MnMo3S8 (R-3m)

This crystal was built from TaS2 (R-3m) by replacing Ta by Mn, then replacing 75% of the Mn by Mo in an ordered pattern.

Our DFT code relaxed the cell in r2SCAN+rVV10, with our DFT code's soft PAW datasets, plane waves to 500 eV, Gaussian smearing of 0.1 eV. That geometry also served for the hybrid HSE06 (our DFT code). A copy was also relaxed with rVV10 (our DFT code).

Computing times, on virtual CPUs of a shared AMD EPYC server
Method | k-points | One run
r2SCAN+rVV10 (our DFT code) | 6×6×6 | 57 s on 2 CPUs
rVV10 (our DFT code) | 6×6×6 | 56 s on 1 CPU
TM (VASP) | 6×6×6 | not given
HSE06 (our DFT code) | 6×6×6 | 65 s on 12 CPUs
PBEsol+DMFT (w2dynamics) | 6×6×6 | not given
One run is the wall time to compute the 12-atom cell from scratch, at fixed geometry with those k-points, plus any analysis of its bands, orbitals and charges, which differs between methods. DMFT's k-points and times are for primitive cells, which can have fewer atoms, and one run covers its bands and all the iterations of its loop.

A machine-learned potential finds that this structure, once disturbed, distorts and gains at least 87 meV per atom. r2SCAN+rVV10 tends to overstate a metal's moments. The formation energy's elemental references include antiferromagnetic fcc Mn and the S8 molecule. HSE06 tends to make a metal's bands too wide and its moments too large, so a GGA is often nearer to measurement. Bulk MnMo3S8 was computed with parallel spins. At its relaxed geometry under rVV10, the lower of two antiparallel starts ends about 15 meV per magnetic atom higher, and no other order was tried. That test may not hold for r2SCAN+rVV10, which finds much larger moments.

Formation energy (eV/atom): r2SCAN+rVV10 gives −0.749, rVV10 gives −0.664
Spin moment per atom (μB): r2SCAN+rVV10 gives 0.15, HSE06 gives 0.15, rVV10 gives 0.16
Volume per atom (Å³): r2SCAN+rVV10 gives 18.38, rVV10 gives 18.68
Bulk modulus (GPa): rVV10 gives 42

It has no band gap in r2SCAN+rVV10, and the states at the Fermi level are mainly Mo d and S p. It has none in HSE06 either. Dynamical mean-field theory (PBEsol+DMFT in w2dynamics; U = 6 eV and J = 0.76 eV on Mn d; U = 3.2 eV and J = 0.53 eV on Mo d; a static U of 3 eV on S p) describes the paramagnet at 600 K. Such results depend on U and J, and some true Mott insulators stay metals. The paramagnet is a metal whose carriers scatter off the localised d electrons of Mn, so no mass enhancement is given. It has unscreened d moments of up to 2.6 μB.

At 0 K, r2SCAN+rVV10 finds it unstable, with imaginary vibration at the zone centre (down to 164i cm⁻¹).

The crystal is trigonal, R-3m (No. 166, hexagonal axes), with a = 6.517 Å, c = 17.995 Å. Its sites are S 6c (0, 0, 0.2487), 18h (0.1623, 0.3245, 0.0821); Mn 3a (0, 0, 0); Mo 9e (0, 1/2, 0).